Computed properties of Pb5Sn5S6Te4 (Cm)

The starting structure is that of Pb5SeTe4 (I4/mmm), with half of the Pb replaced by Sn and half of the Te replaced by S and Se replaced by S in one ordered arrangement.

How was it computed?
Structure relaxed by PBEsol in the program VASP. Relaxed separately: the machine-learned potential PET-OMAD-S.

Computing times, on virtual CPUs of a shared server
Method | k-points | One run
PBEsol (VASP) | 5×3×5 | 3.3 min on 8 CPUs
r2SCAN+rVV10 (VASP) | 5×3×5 | 11 min on 4 CPUs
PET-OMAD-S | n/a | under 1 s on 1 CPU
One run is the wall time to compute the 20-atom cell from scratch, at fixed geometry with those k-points, plus any analysis of its bands, orbitals and charges, which differs between methods.

The formation energy's elemental references include the S8 molecule.

Where are the atoms?
The crystal is monoclinic (Cm). Its primitive cell in fractional coordinates:
a, b, c = 4.273, 8.635, 15.422 Å; α, β, γ = 97.25°, 97.96°, 90°
S 0.5021 0.7303 0.0042
S 0.0969 0.5474 0.1938
S 0.6975 0.8498 0.395
S 0.4956 0.2325 0.9913
S 0.099 0.047 0.198
S 0.2966 0.1329 0.5932
Sn 0.7954 0.9253 0.5908
Sn 0.4077 0.6974 0.8154
Sn 0.8007 0.386 0.6013
Sn 0.406 0.1963 0.812
Sn 0.0067 0.5253 0.0134
Te 0.3013 0.6397 0.6026
Te 0.8972 0.9378 0.7944
Te 0.6972 0.3502 0.3945
Te 0.9017 0.4403 0.8035
Pb 0.601 0.8202 0.2019
Pb 0.1973 0.6235 0.3946
Pb 0.0038 0.0162 0.0076
Pb 0.5954 0.3146 0.1908
Pb 0.2009 0.0873 0.4017

What is known of its stability?
At 0 K, PET-OMAD-S finds no imaginary vibration in a supercell of 40 atoms.

What does the calculation predict?
Property | Method and value
Formation energy (eV/atom) | PBEsol gives −0.404, PET-OMAD-S gives −0.409
Volume per atom (Å³) | PBEsol gives 27.95, PET-OMAD-S gives 27.88
Bulk modulus (GPa) | PET-OMAD-S gives 38

It has no band gap in PBEsol. Local-orbital PBE in the program CP2K disagrees on the volume per atom, giving 30.33 Å³.